Relaxed structures: W2Se3S

In a sheet of W2Se3S, every W atom was replaced by Nb or Mo. Each began in the structure of W2Se3S, and the atoms and the in-plane lattice relaxed within its symmetry.

A sheet of W2Se3S, relaxed in LDA (VASP):
6
Lattice="5.5767 0 0 0 3.2226 0 0 0 16.415" pbc="T T F"
Se 1.865 0 6.546
Se 4.649 1.611 6.513
W 3.739 0 8.217
W 0.918 1.611 8.218
S 4.65 1.611 9.733
Se 1.865 0 9.903

A sheet of Nb2Se3S, relaxed in PBEsol (GPAW):
6
Lattice="5.8788 0 0 0 3.3894 0 0 0 16.4257" pbc="T T F"
Se 4.903 1.695 6.493
Se 1.972 0 6.577
Nb 3.98 0 8.231
Nb 0.93 1.695 8.234
S 4.889 1.695 9.735
Se 1.971 0 9.889

A sheet of Mo2Se3S, relaxed in PBEsol (GPAW):
6
Lattice="5.5976 0 0 0 3.2343 0 0 0 16.3848" pbc="T T F"
Se 1.872 0 6.536
Se 4.667 1.617 6.503
Mo 3.753 0 8.201
Mo 0.921 1.617 8.203
S 4.667 1.617 9.713
Se 1.873 0 9.881

A sheet of Mo2Se3S, relaxed in LDA (VASP):
6
Lattice="5.5683 0 0 0 3.2171 0 0 0 16.3848" pbc="T T F"
Se 1.862 0 6.54
Se 4.643 1.609 6.508
Mo 3.733 0 8.202
Mo 0.916 1.609 8.203
S 4.643 1.609 9.708
Se 1.863 0 9.877

A sheet of Mo2Se3S, relaxed in PBE (CP2K):
6
Lattice="5.6984 0 0 0 3.292 0 0 0 16.3848" pbc="T T F"
Se 1.905 0 6.53
Se 4.752 1.646 6.49
Mo 3.823 0 8.201
Mo 0.934 1.646 8.206
S 4.751 1.646 9.714
Se 1.906 0 9.897
